Crystal record: Au4Ag2Li3 (C2/m)

Au4Ag2Li3 was modelled from Au4Cu2Zn3 (C2/m) by replacing Zn by Li, then replacing Cu by Ag.

PBEsol: plane-wave DFT (our DFT code), gave the structure
HSE06: hybrid DFT (our DFT code), relaxed for itself
PET-OMat-S: machine-learned potential, relaxed for itself

Computing times, on virtual CPUs of a shared AMD EPYC server
Method | k-points | One run
PBEsol (our DFT code) | 9×9×6 | 80 s on 1 CPU
r2SCAN (GPAW) | 9×9×6 | not given
HSE06 (our DFT code) | 9×9×6 | 55 s on 12 CPUs
PET-OMat-S | n/a | under 1 s on 1 CPU
One run is the wall time to compute the 9-atom cell from scratch, at fixed geometry with those k-points, plus any analysis of its bands, orbitals and charges, which differs between methods.

HSE06 tends to make a metal's bands too wide and its moments too large, so a GGA is often nearer to measurement. The density of states is a broadened average over interpolated bands, and can be 20% or more from the value at the Fermi level itself.

data_Au4Ag2Li3
_symmetry_space_group_name_H-M 'C2/m'
_symmetry_Int_Tables_number 12
_cell_length_a 11.927
_cell_length_b 3.974
_cell_length_c 6.321
_cell_angle_alpha 90
_cell_angle_beta 108.24
_cell_angle_gamma 90
loop_
_atom_site_label
_atom_site_fract_x
_atom_site_fract_y
_atom_site_fract_z
Ag1 0.6637 0 0.0007
Li1 0 0 0
Li2 0.1153 0 0.6584
Au1 0.2238 0 0.33
Au2 0.5521 0 0.3338

Formation energy (eV/atom): PBEsol gives −0.339, HSE06 gives −0.337, PET-OMat-S gives −0.375
Volume per atom (Å³): PBEsol gives 15.81, HSE06 gives 16.49, PET-OMat-S gives 16.70
Bulk modulus (GPa): PET-OMat-S gives 73
Density of states at E_F (states/eV per atom): PBEsol gives 0.25, HSE06 gives 0.22

It has no band gap in PBEsol. It has none in HSE06 either.

At 0 K, PET-OMat-S finds no imaginary vibration in a supercell of 72 atoms.